Relaxed structures: Rb2OsF2Cl4

One point defect at a time was put into Rb2OsF2Cl4: Cl vacancy; Os-on-Rb antisite; Rb interstitial. The perfect cell has 36 atoms. Its lattice was held, and the atoms relaxed.

A neutral Cl vacancy in Rb2OsF2Cl4 (C2/m), 36-atom cell, spin-polarized, relaxed in r2SCAN (doubtful: the run may have ended in a false, metastable or unconverged electronic or spin state):
35
Lattice="-1.1737 7.0403 5.5471 -1.1737 -7.0403 5.5471 11.2307 0 0.1497" pbc="T T T"
F 1.293 -0.137 1.417
Rb 7.181 0.283 1.747
Rb 2.861 -0.085 3.823
Rb 8.591 -3.664 3.87
Rb 8.522 3.412 3.872
F 3.232 -3.221 4.135
F 8.784 0.169 4.18
F 3.207 3.622 4.236
Cl -0.022 -1.69 4.415
Cl 0.039 5.336 4.402
Cl 0.195 -5.375 4.502
Cl 5.645 -5.137 4.454
Cl 0.128 1.661 4.577
Cl 5.632 1.727 4.574
Cl 5.79 5.123 4.667
Os 4.401 -3.538 5.658
Os 9.987 -0.002 5.665
Os 4.46 3.46 5.675
Cl 8.563 -1.663 6.563
Cl 3.091 -5.26 6.711
Cl 3.315 -1.756 6.736
Cl 3.092 1.818 6.657
Cl 8.756 5.399 6.681
Cl 8.942 -5.316 6.792
Cl 8.796 1.692 6.782
Cl 3.341 5.178 6.836
F -0.046 -0.186 6.996
F 5.693 -3.736 7.127
F 5.712 3.305 7.121
Rb 0.419 -3.376 7.298
Rb 0.368 3.624 7.35
Rb 5.917 0.121 7.543
Rb 1.782 -0.103 9.449
F 7.664 0.15 9.782
Os -2.305 0.007 11.07

A neutral Cl vacancy in Rb2OsF2Cl4 (C2/m), 36-atom cell, spin-polarized, relaxed in PBEsol:
35
Lattice="-1.1849 7.0035 5.5356 -1.1849 -7.0035 5.5356 11.1242 0 0.1042" pbc="T T T"
F 1.351 -0.195 1.401
Rb 7.193 0.212 1.681
Rb 8.545 -3.745 3.859
Rb 2.73 -0.076 3.871
Rb 8.395 3.339 3.923
F 3.233 -3.131 4.119
F 8.632 0.24 4.131
F 3.098 3.663 4.214
Cl -0.038 5.313 4.339
Cl 5.503 -5.138 4.431
Cl -0.106 -1.687 4.351
Cl 0.225 -5.346 4.54
Cl 5.475 1.73 4.49
Cl 0.101 1.644 4.61
Cl 5.708 5.094 4.633
Os 9.848 -0.015 5.603
Os 4.381 3.455 5.64
Os 4.339 -3.545 5.654
Cl 8.396 -1.661 6.439
Cl 3.079 -5.151 6.581
Cl 3.029 1.825 6.629
Cl 8.662 5.371 6.598
Cl 3.338 -1.759 6.728
Cl 8.898 -5.292 6.789
Cl 8.738 1.668 6.777
Cl 3.323 5.178 6.833
F -0.062 -0.288 6.967
F 5.642 -3.779 7.088
F 5.661 3.256 7.077
Rb 0.317 -3.273 7.234
Rb 0.36 3.665 7.249
Rb 5.879 0.23 7.456
Rb 1.68 -0.214 9.43
F 7.523 0.232 9.739
Os -2.308 0.013 11.052

A neutral Os-on-Rb antisite in Rb2OsF2Cl4 (C2/m), 36-atom cell, spin-polarized, relaxed in r2SCAN:
36
Lattice="-1.1737 7.0403 5.5471 -1.1737 -7.0403 5.5471 11.2307 0 0.1497" pbc="T T T"
F 1.135 0 1.382
Rb 7.094 0 1.933
Rb 8.512 -3.439 3.834
Rb 8.512 3.439 3.834
F 3.141 -3.548 4.115
F 9.185 0 4.097
F 3.141 3.548 4.115
Cl -0.018 -5.343 4.446
Cl 5.653 -1.763 4.43
Cl 0.523 -1.673 4.395
Cl 0.523 1.673 4.395
Cl 5.653 1.763 4.43
Cl -0.018 5.343 4.446
Cl 5.685 -5.107 4.607
Cl 5.685 5.107 4.607
Os 1.802 0 5.447
Os 4.398 -3.4 5.54
Os -0.8 0 5.478
Os 4.398 3.4 5.54
Cl 9.087 -1.671 6.594
Cl 3.066 -1.642 6.594
Cl 3.066 1.642 6.594
Cl 9.087 1.671 6.594
Cl 8.699 -5.339 6.7
Cl 3.21 -5.052 6.709
Cl 3.21 5.052 6.709
Cl 8.699 5.339 6.7
F 5.617 -3.209 7.015
F 5.617 3.209 7.015
Rb 6.229 0 7.213
Rb 0.357 -3.647 7.31
F 0.254 0 7.266
Rb 0.357 3.647 7.31
Rb 1.658 0 9.623
F 7.53 0 9.728
Os 8.78 0 11.193

A neutral Os-on-Rb antisite in Rb2OsF2Cl4 (C2/m), 36-atom cell, spin-polarized, relaxed in PBEsol:
36
Lattice="-1.1849 7.0035 5.5356 -1.1849 -7.0035 5.5356 11.1242 0 0.1042" pbc="T T T"
F 1.129 0 1.347
Rb 6.989 0 1.814
Rb 8.295 -3.471 3.832
Rb 8.295 3.471 3.832
F 9.204 0 4.041
F 3.02 -3.531 4.103
F 3.02 3.531 4.103
Cl -0.113 -5.317 4.408
Cl 0.586 -1.652 4.367
Cl 5.527 -1.735 4.37
Cl 0.586 1.652 4.367
Cl 5.527 1.735 4.37
Cl -0.113 5.317 4.408
Cl 5.565 -5.068 4.588
Cl 5.565 5.068 4.588
Os 4.308 -3.351 5.519
Os -0.714 0 5.459
Os 1.828 0 5.47
Os 4.308 3.351 5.519
Cl 9.065 -1.645 6.499
Cl 9.065 1.645 6.499
Cl 3.063 -1.62 6.583
Cl 3.063 1.62 6.583
Cl 8.578 -5.313 6.663
Cl 3.175 -5 6.707
Cl 3.175 5 6.707
Cl 8.578 5.313 6.663
F 5.592 -3.155 6.965
F 5.592 3.155 6.965
Rb 6.181 0 7.088
Rb 0.353 -3.694 7.252
F 0.259 0 7.277
Rb 0.353 3.694 7.252
Rb 1.556 0 9.691
F 7.328 0 9.675
Os 8.605 0 11.119

A neutral Rb interstitial in Rb2OsF2Cl4 (C2/m), 36-atom cell, spin-polarized, relaxed in r2SCAN:
37
Lattice="-1.1737 7.0403 5.5471 -1.1737 -7.0403 5.5471 11.2307 0 0.1497" pbc="T T T"
F 1.06 0.328 1.327
Rb 7.018 -0.188 1.919
Rb 2.963 0.106 3.844
Rb 8.575 3.516 3.793
F 2.924 -4.112 4.12
Rb 8.822 -2.712 4.112
F 3.246 3.015 4.106
Cl 5.514 -2.477 4.151
F 8.863 -0.016 4.2
Cl 0.146 1.79 4.191
Cl 5.61 4.979 4.154
Cl 0.318 -1.547 4.505
Cl 0.046 5.335 4.615
Cl 5.364 -5.797 4.729
Cl 5.922 1.627 4.679
Os -0.998 0.18 5.445
Os 4.225 -3.933 5.538
Os 4.534 3.377 5.479
Cl 3.171 5.076 6.348
Cl 8.476 -5.318 6.383
Cl 3.021 -2.094 6.403
Cl 8.951 1.907 6.514
Cl 2.988 -5.44 6.817
F 0.323 0.399 6.845
Cl 3.501 1.739 6.835
Cl 8.771 5.389 6.825
F 5.576 -3.77 6.942
Cl 9.089 -1.425 6.935
Rb 5.883 -1.065 6.895
F 5.833 3.799 6.866
Rb 0.275 -3.756 7.155
Rb 0.492 3.363 7.238
Rb 6.463 1.712 8.362
Rb 1.508 -0.055 9.253
F 7.483 -0.385 9.683
Cl -1.425 1.655 9.717
Os 8.719 -0.004 11.139

A neutral Rb interstitial in Rb2OsF2Cl4 (C2/m), 36-atom cell, spin-polarized, relaxed in PBEsol:
37
Lattice="-1.1849 7.0035 5.5356 -1.1849 -7.0035 5.5356 11.1242 0 0.1042" pbc="T T T"
F 1.097 0.359 1.346
Rb 6.977 -0.23 1.842
Rb 2.885 0.135 3.791
Rb 8.424 3.593 3.845
Cl 5.454 -2.513 4.048
Cl 5.457 4.946 4.032
F 2.88 -4.141 4.06
F 3.139 2.969 4.059
Rb 8.742 -2.729 4.175
F 8.714 -0.055 4.216
Cl 0.055 1.778 4.175
Cl 0.292 -1.51 4.567
Cl 5.841 1.621 4.564
Cl 0.009 5.317 4.638
Cl 5.311 -5.796 4.684
Os 4.473 3.341 5.396
Os 4.194 -3.926 5.462
Os -1.032 0.192 5.475
Cl 2.993 -2.098 6.282
Cl 3.135 5.02 6.299
Cl 8.374 -5.291 6.383
Cl 8.819 1.908 6.477
Rb 5.806 -1.016 6.717
F 5.809 3.765 6.747
Cl 2.985 -5.395 6.781
F 5.547 -3.713 6.845
Cl 3.502 1.705 6.768
Cl 9 -1.386 6.947
F 0.301 0.452 6.852
Cl 8.721 5.369 6.865
Rb 0.268 -3.756 7.137
Rb 0.496 3.328 7.158
Rb 6.37 1.708 8.323
Rb 1.408 -0.036 9.294
F 7.316 -0.394 9.694
Cl -1.507 1.647 9.709
Os 8.585 0.004 11.12
